Relaxed structures: CdMg4SSe4

In CdMg4SSe4, every Mg atom was replaced by Be or Zn. Each began in the structure of CdMg4SSe4, and the atoms and the lattice relaxed within its symmetry.

CdMg4SSe4 (I-4m2), relaxed in LDA (CP2K):
{"group": "I-4m2", "cell": {"a": 4.177, "c": 29.219}, "sites": [["Cd", "2b", 0, 0, 0.5], ["Mg", "4e", 0, 0, 0.1036], ["Mg", "4e", 0, 0, 0.2952], ["S", "2c", 0, 0.5, 0.25], ["Se", "4f", 0, 0.5, 0.0534], ["Se", "4f", 0, 0.5, 0.6544]]}

CdBe4SSe4 (I-4m2), relaxed in PBEsol (our DFT code):
{"group": "I-4m2", "cell": {"a": 3.674, "c": 26.936}, "sites": [["Be", "4e", 0, 0, 0.1135], ["Be", "4e", 0, 0, 0.2919], ["Cd", "2b", 0, 0, 0.5], ["S", "2c", 0, 0.5, 0.25], ["Se", "4f", 0, 0.5, 0.0676], ["Se", "4f", 0, 0.5, 0.6608]]}

CdZn4SSe4 (I-4m2), relaxed in LDA (CP2K):
{"group": "I-4m2", "cell": {"a": 3.963, "c": 28.266}, "sites": [["Cd", "2b", 0, 0, 0.5], ["S", "2c", 0, 0.5, 0.25], ["Se", "4f", 0, 0.5, 0.0589], ["Se", "4f", 0, 0.5, 0.657], ["Zn", "4e", 0, 0, 0.1078], ["Zn", "4e", 0, 0, 0.2939]]}
